Relaxed structures: InGa4P2As3

The amount of Bi in InGa4P2As3 was varied, by putting it in place of one As atom (next to 3 Ga and 1 In) in cells of 40 and 20 atoms. In each cell the atoms and the lattice relaxed.

InGa4P2As3 (R3m), relaxed in rSCAN (VASP):
{"group": "R3m", "cell": {"a": 4.005, "c": 49.312}, "sites": [["As", "3a", 0, 0, 0.053], ["As", "3a", 0, 0, 0.2449], ["As", "3a", 0, 0, 0.6533], ["Ga", "3a", 0, 0, 0.0033], ["Ga", "3a", 0, 0, 0.1954], ["Ga", "3a", 0, 0, 0.403], ["Ga", "3a", 0, 0, 0.7991], ["In", "3a", 0, 0, 0.5999], ["P", "3a", 0, 0, 0.4509], ["P", "3a", 0, 0, 0.8472]]}

InGa4P2As3 (R3m), relaxed in PBEsol (SIESTA):
{"group": "R3m", "cell": {"a": 4.024, "c": 49.5}, "sites": [["As", "3a", 0, 0, 0.3469], ["As", "3a", 0, 0, 0.7552], ["As", "3a", 0, 0, 0.9469], ["Ga", "3a", 0, 0, 0.2008], ["Ga", "3a", 0, 0, 0.5969], ["Ga", "3a", 0, 0, 0.8048], ["Ga", "3a", 0, 0, 0.9968], ["In", "3a", 0, 0, 0.4001], ["P", "3a", 0, 0, 0.1528], ["P", "3a", 0, 0, 0.5489]]}

Bi substituting for As (next to 3 Ga and 1 In) in InGa4P2As3 (R3m), 8.33% Bi, relaxed in PBE (VASP):
{"group": "R3m", "cell": {"a": 8.161, "c": 50.165}, "sites": [["As", "3a", 0, 0, 0.255], ["As", "3a", 0, 0, 0.4468], ["As", "9b", 0.0001, 0.5001, 0.8465], ["As", "9b", 0.0092, 0.5046, 0.2561], ["As", "9b", 0.1683, 0.3365, 0.7793], ["Bi", "3a", 0, 0, 0.8487], ["Ga", "3a", 0, 0, 0.0951], ["Ga", "3a", 0, 0, 0.3047], ["Ga", "3a", 0, 0, 0.4963], ["Ga", "3a", 0, 0, 0.7015], ["Ga", "9b", 0.0008, 0.5004, 0.0967], ["Ga", "9b", 0.0035, 0.5017, 0.3055], ["Ga", "9b", 0.1672, 0.3344, 0.0338], ["Ga", "9b", 0.1744, 0.3488, 0.8287], ["In", "3a", 0, 0, 0.9057], ["In", "9b", 0.002, 0.501, 0.8999], ["P", "3a", 0, 0, 0.0478], ["P", "3a", 0, 0, 0.6541], ["P", "9b", 0.0009, 0.5004, 0.049], ["P", "9b", 0.167, 0.334, 0.986]]}

Bi substituting for As (next to 3 Ga and 1 In) in InGa4P2As3 (R3m), 8.33% Bi, relaxed in PBEsol (SIESTA):
{"group": "R3m", "cell": {"a": 8.098, "c": 49.734}, "sites": [["As", "3a", 0, 0, 0.255], ["As", "3a", 0, 0, 0.4468], ["As", "9b", 0.0094, 0.5047, 0.2561], ["As", "9b", 0.1667, 0.3334, 0.1798], ["As", "9b", 0.1682, 0.3365, 0.7793], ["Bi", "3a", 0, 0, 0.8487], ["Ga", "3a", 0, 0, 0.0952], ["Ga", "3a", 0, 0, 0.3047], ["Ga", "3a", 0, 0, 0.4964], ["Ga", "3a", 0, 0, 0.7016], ["Ga", "9b", 0.0007, 0.5004, 0.0968], ["Ga", "9b", 0.0037, 0.5018, 0.3054], ["Ga", "9b", 0.1672, 0.3345, 0.0338], ["Ga", "9b", 0.1742, 0.3484, 0.8288], ["In", "3a", 0, 0, 0.9057], ["In", "9b", 0.002, 0.501, 0.8998], ["P", "3a", 0, 0, 0.0477], ["P", "3a", 0, 0, 0.6541], ["P", "9b", 0.0009, 0.5005, 0.049], ["P", "9b", 0.167, 0.3339, 0.9859]]}

Bi substituting for As (next to 3 Ga and 1 In) in InGa4P2As3 (R3m), 16.7% Bi, relaxed in PBE (VASP):
20
Lattice="2.052 3.5542 0 -2.052 3.5542 0 -2.052 -1.1847 33.6816" pbc="T T T"
Ga -2.052 3.554 0.129
As -2.052 3.554 2.617
Ga 0 2.369 3.431
P 0 2.369 5.821
Ga 0 4.739 6.529
P 0 4.739 8.932
Ga -2.052 3.554 9.617
As -2.052 3.554 12.119
In 0 2.369 13.158
Bi 0 2.369 16.1
Ga -2.052 1.185 17.326
As -2.052 1.185 19.784
Ga -2.052 3.554 20.61
P -2.052 3.554 22.99
Ga 0 2.369 23.712
P 0 2.369 26.099
Ga -2.052 1.185 26.81
As -2.052 1.185 29.285
In -2.052 3.554 30.331
As -2.052 3.554 32.996

Bi substituting for As (next to 3 Ga and 1 In) in InGa4P2As3 (R3m), 16.7% Bi, relaxed in rSCAN (VASP):
20
Lattice="2.0281 3.5128 0 -2.0281 3.5128 0 -2.0281 -1.1709 33.2747" pbc="T T T"
Ga -2.028 3.513 0.135
As -2.028 3.513 2.586
Ga 0 2.342 3.382
P 0 2.342 5.747
Ga 0 4.684 6.455
P 0 4.684 8.828
Ga -2.028 3.513 9.511
As -2.028 3.513 11.975
In 0 2.342 13.005
Bi 0 2.342 15.909
Ga -2.028 1.171 17.104
As -2.028 1.171 19.532
Ga -2.028 3.513 20.343
P -2.028 3.513 22.7
Ga 0 2.342 23.419
P 0 2.342 25.785
Ga -2.028 1.171 26.496
As -2.028 1.171 28.938
In -2.028 3.513 29.974
As -2.028 3.513 32.607

Bi substituting for As (next to 3 Ga and 1 In) in InGa4P2As3 (R3m), 16.7% Bi, relaxed in PBEsol (SIESTA):
20
Lattice="2.0367 3.5276 0 -2.0367 3.5276 0 -2.0367 -1.1759 33.3974" pbc="T T T"
Ga -2.037 3.528 0.127
As -2.037 3.528 2.597
Ga 0 2.352 3.401
P 0 2.352 5.778
Ga 0 4.704 6.477
P 0 4.704 8.865
Ga -2.037 3.528 9.543
As -2.037 3.528 12.021
In 0 2.352 13.06
Bi 0 2.352 15.961
Ga -2.037 1.176 17.169
As -2.037 1.176 19.612
Ga -2.037 3.528 20.426
P -2.037 3.528 22.795
Ga 0 2.352 23.504
P 0 2.352 25.88
Ga -2.037 1.176 26.578
As -2.037 1.176 29.036
In -2.037 3.528 30.078
As -2.037 3.528 32.718
